Ni3Sn2Sb2 (Cm)

The starting structure is that of Ni3Sn4 (C2/m), with 1/2 of the Sn replaced by Sb in one ordered arrangement.

Method
VASP relaxed the cell in PBEsol, with PBE PAW potentials (Ni, Sn_d, Sb), a 450 eV cutoff, Gaussian smearing of 0.1 eV. A copy was also relaxed with the machine-learned potential PET-OMat-S.

Computing times, on virtual CPUs of a shared server
Method | k-points | One run
PBEsol (VASP) | 9×9×7 | 2.5 min on 4 CPUs
r2SCAN (VASP) | 9×9×7 | 6.8 min on 8 CPUs
PET-OMat-S | n/a | under 1 s on 1 CPU
One run is the wall time to compute the 7-atom cell from scratch, at fixed geometry with those k-points, plus any analysis of its bands, orbitals and charges, which differs between methods.

The density of states is a broadened average over interpolated bands, and can be 20% or more from the value at the Fermi level itself. The properties listed below are for a state with no moment on Ni.

Structure
The crystal is monoclinic (Cm). Its primitive cell in extended XYZ format, in Å:
7
Lattice="5.1147 3.8255 -0.0003 6.3871 0.0002 -0.0003 -1.1979 -0.3984 -5.0903" pbc="T T T"
Ni 0.007 0.002 -0.039
Ni 2.129 0.708 -1.692
Ni 8.199 2.727 -3.373
Sn 4.089 1.36 -3.539
Sn 0.988 0.329 -4.11
Sb 6.211 2.066 -1.597
Sb 9.289 3.089 -0.923

Properties
Method | Formation energy (eV/atom) | Volume per atom (Å³) | Bulk modulus (GPa) | Density of states at E_F (states/eV per atom)
PBEsol | −0.264 | 17.77 | n/a | 0.41
PET-OMat-S | −0.210 | 18.47 | 98 | n/a

It has no band gap in PBEsol, and the states at the Fermi level are mainly Ni d.

Stability
At 0 K, PET-OMat-S finds no imaginary vibration in a supercell of 56 atoms.